Ir2AgCuAl2 (P4mm)

This crystal was modelled from Ru2NiCuAl2 (P4mm; itself made from RuAl by substitution) by replacing Ru by Ir, then replacing Ni by Ag.

How was it computed?
We optimised the atoms and lattice with plane-wave PBEsol in VASP, keeping the symmetry. For comparison we relaxed it with the machine-learned potential PET-OMat-S and r2SCAN (VASP).

Computing times, on virtual CPUs of a shared Intel Xeon server
Method | k-points | One run
PBEsol (VASP) | 10×10×2 | 1.9 min on 4 CPUs
mBEEF (VASP) | 10×10×2 | 4.4 min on 8 CPUs
r2SCAN (VASP) | 10×10×2 | 2.2 min on 16 CPUs
PET-OMat-S | n/a | under 1 s on 1 CPU
One run is the wall time to compute the 12-atom cell from scratch, at fixed geometry with those k-points, plus any analysis of its bands, orbitals and charges, which differs between methods.

The density of states is a broadened average over interpolated bands, and can be 20% or more from the value at the Fermi level itself.

What does the calculation predict?
Formation energy (eV/atom): PBEsol gives −0.351, PET-OMat-S gives −0.363, r2SCAN gives −0.398
Volume per atom (Å³): PBEsol gives 13.91, PET-OMat-S gives 14.43, r2SCAN gives 14.08
Bulk modulus (GPa): PET-OMat-S gives 153
Density of states within 0.4 eV of E_F (states/eV per atom): PBEsol gives 0.53, r2SCAN gives 0.49

It has no band gap in PBEsol, and the states at the Fermi level are mainly Ir d.

What is known of its stability?
At 0 K, PET-OMat-S finds no imaginary vibration in a supercell of 48 atoms.

Where are the atoms?
The crystal is tetragonal (P4mm). Its primitive cell in POSCAR format:
Ir2AgCuAl2
1.0
2.0986 0 2.0986
2.0986 0 -2.0986
0 18.9468 0
Al Ag Cu Ir
4 2 2 4
Direct
0 0 0.9785
0 0 0.1725
0 0 0.3351
0 0 0.6701
0.5 0.5 0.076
0.5 0.5 0.4276
0 0 0.5115
0 0 0.8268
0.5 0.5 0.2534
0.5 0.5 0.5929
0.5 0.5 0.7478
0.5 0.5 0.9078